Relaxed structures: ZnGa2Se4

In ZnGa2Se4, one Ga atom in 8 was replaced by Al, Ge or Hg. All runs used one cell of 28 atoms, in which the atoms and the lattice relaxed.

Al substituting for Ga in ZnGa2Se4 (P-42m), 1 in 8, relaxed in r2SCAN:
{"group": "I222", "cell": {"a": 10.917, "b": 10.926, "c": 11.262}, "sites": [["Al", "2c", 0, 0, 0.5], ["Ga", "2a", 0, 0, 0], ["Ga", "2b", 0, 0.5, 0.5], ["Ga", "2d", 0, 0.5, 0], ["Ga", "8k", 0.25, 0.2499, 0.4996], ["Se", "8k", 0.1166, 0.3669, 0.8694], ["Se", "8k", 0.1169, 0.367, 0.3694], ["Se", "8k", 0.1169, 0.1316, 0.6292], ["Se", "8k", 0.1171, 0.1331, 0.1303], ["Zn", "8k", 0.2498, 0.4996, 0.7498]]}

Al substituting for Ga in ZnGa2Se4 (P-42m), 1 in 8, relaxed in PBEsol:
{"group": "I222", "cell": {"a": 10.842, "b": 10.861, "c": 11.116}, "sites": [["Al", "2c", 0, 0, 0.5], ["Ga", "2a", 0, 0, 0], ["Ga", "2b", 0, 0.5, 0.5], ["Ga", "2d", 0, 0.5, 0], ["Ga", "8k", 0.25, 0.2499, 0.4995], ["Se", "8k", 0.1147, 0.365, 0.8665], ["Se", "8k", 0.115, 0.3652, 0.3665], ["Se", "8k", 0.1151, 0.1337, 0.6323], ["Se", "8k", 0.1152, 0.135, 0.1331], ["Zn", "8k", 0.2499, 0.4996, 0.7499]]}

Ge substituting for Ga in ZnGa2Se4 (P-42m), 1 in 8, spin-polarized, relaxed in r2SCAN:
{"group": "I222", "cell": {"a": 10.948, "b": 11.032, "c": 11.253}, "sites": [["Ga", "2a", 0, 0, 0], ["Ga", "2b", 0, 0.5, 0.5], ["Ga", "2c", 0, 0, 0.5], ["Ga", "8k", 0.2481, 0.2521, 0.501], ["Ge", "2d", 0, 0.5, 0], ["Se", "8k", 0.1315, 0.3837, 0.6312], ["Se", "8k", 0.1328, 0.1178, 0.8701], ["Se", "8k", 0.1332, 0.1174, 0.3709], ["Se", "8k", 0.1393, 0.3779, 0.1358], ["Zn", "8k", 0.0004, 0.2486, 0.251]]}

Ge substituting for Ga in ZnGa2Se4 (P-42m), 1 in 8, spin-polarized, relaxed in PBEsol:
{"group": "I222", "cell": {"a": 10.865, "b": 10.979, "c": 11.086}, "sites": [["Ga", "2a", 0, 0, 0], ["Ga", "2b", 0, 0.5, 0.5], ["Ga", "2c", 0, 0, 0.5], ["Ga", "8k", 0.248, 0.2517, 0.5006], ["Ge", "2d", 0, 0.5, 0], ["Se", "8k", 0.1336, 0.3853, 0.634], ["Se", "8k", 0.135, 0.1162, 0.8667], ["Se", "8k", 0.135, 0.1156, 0.3676], ["Se", "8k", 0.1407, 0.3804, 0.1384], ["Zn", "8k", 0.0002, 0.2489, 0.251]]}

Hg substituting for Ga in ZnGa2Se4 (P-42m), 1 in 8, relaxed in r2SCAN:
{"group": "I222", "cell": {"a": 10.933, "b": 11.102, "c": 11.241}, "sites": [["Ga", "2a", 0, 0, 0], ["Ga", "2b", 0, 0.5, 0.5], ["Ga", "2c", 0, 0, 0.5], ["Ga", "8k", 0.2479, 0.2524, 0.5036], ["Hg", "2d", 0, 0.5, 0], ["Se", "8k", 0.1292, 0.3841, 0.632], ["Se", "8k", 0.1321, 0.1184, 0.8709], ["Se", "8k", 0.134, 0.117, 0.3725], ["Se", "8k", 0.1443, 0.3731, 0.1406], ["Zn", "8k", 0.0028, 0.2477, 0.2507]]}

Hg substituting for Ga in ZnGa2Se4 (P-42m), 1 in 8, relaxed in PBEsol:
{"group": "I222", "cell": {"a": 10.868, "b": 11.004, "c": 11.089}, "sites": [["Ga", "2a", 0, 0, 0], ["Ga", "2b", 0, 0.5, 0.5], ["Ga", "2c", 0, 0, 0.5], ["Ga", "8k", 0.2482, 0.252, 0.5034], ["Hg", "2d", 0, 0.5, 0], ["Se", "8k", 0.1314, 0.3858, 0.6348], ["Se", "8k", 0.1341, 0.1167, 0.8678], ["Se", "8k", 0.1358, 0.1153, 0.3694], ["Se", "8k", 0.1458, 0.3763, 0.1431], ["Zn", "8k", 0.0026, 0.2483, 0.2504]]}
